Relaxed structures: VNb

In VNb, a fraction x of the V atoms was replaced by Zr. Every composition used one cell of 12 atoms with 6 of these sites, and the atoms and the lattice relaxed.

VNb (Imma), relaxed in r2SCAN:
{"group": "Imma", "cell": {"a": 4.457, "b": 4.466, "c": 6.307}, "sites": [["Nb", "4e", 0, 0.25, 0.875], ["V", "4e", 0, 0.25, 0.375]]}

VNb (Imma), relaxed in PBEsol:
{"group": "Imma", "cell": {"a": 4.42, "b": 4.427, "c": 6.254}, "sites": [["Nb", "4e", 0, 0.25, 0.125], ["V", "4e", 0, 0.25, 0.625]]}

ZrV2Nb3 (Imm2), relaxed in PBEsol:
{"group": "Imm2", "cell": {"a": 4.496, "b": 13.783, "c": 6.509}, "sites": [["Nb", "2a", 0, 0, 0.0136], ["Nb", "2b", 0, 0.5, 0.253], ["Nb", "4d", 0, 0.1647, 0.248], ["Nb", "4d", 0, 0.346, 0.9861], ["V", "2a", 0, 0, 0.4838], ["V", "2b", 0, 0.5, 0.7469], ["V", "4d", 0, 0.3475, 0.5159], ["Zr", "4d", 0, 0.1674, 0.7514]]}

ZrVNb2 (Imm2), spin-polarized, relaxed in r2SCAN:
{"group": "Imm2", "cell": {"a": 4.711, "b": 4.712, "c": 6.662}, "sites": [["Nb", "2a", 0, 0, 0.0001], ["Nb", "2b", 0, 0.5, 0.25], ["V", "2a", 0, 0, 0.4999], ["Zr", "2b", 0, 0.5, 0.75]]}

ZrVNb2 (Imm2), spin-polarized, relaxed in PBEsol:
{"group": "Imm2", "cell": {"a": 4.618, "b": 4.624, "c": 6.534}, "sites": [["Nb", "2a", 0, 0, 0.9999], ["Nb", "2b", 0, 0.5, 0.25], ["V", "2a", 0, 0, 0.5001], ["Zr", "2b", 0, 0.5, 0.7501]]}

Zr5VNb6 (Imm2), relaxed in PBEsol:
{"group": "Imm2", "cell": {"a": 4.674, "b": 14.322, "c": 6.758}, "sites": [["Nb", "2a", 0, 0, 0.9944], ["Nb", "2b", 0, 0.5, 0.7628], ["Nb", "4d", 0, 0.1574, 0.7374], ["Nb", "4d", 0, 0.3322, 0.0042], ["V", "2a", 0, 0, 0.5046], ["Zr", "2b", 0, 0.5, 0.2347], ["Zr", "4d", 0, 0.1538, 0.2631], ["Zr", "4d", 0, 0.3328, 0.497]]}

ZrNb (Imma), relaxed in r2SCAN:
{"group": "Imma", "cell": {"a": 4.842, "b": 4.865, "c": 6.85}, "sites": [["Nb", "4e", 0, 0.25, 0.1255], ["Zr", "4e", 0, 0.25, 0.6246]]}

ZrNb (Imma), relaxed in PBEsol:
{"group": "Imma", "cell": {"a": 4.78, "b": 4.805, "c": 6.761}, "sites": [["Nb", "4e", 0, 0.25, 0.1256], ["Zr", "4e", 0, 0.25, 0.6245]]}
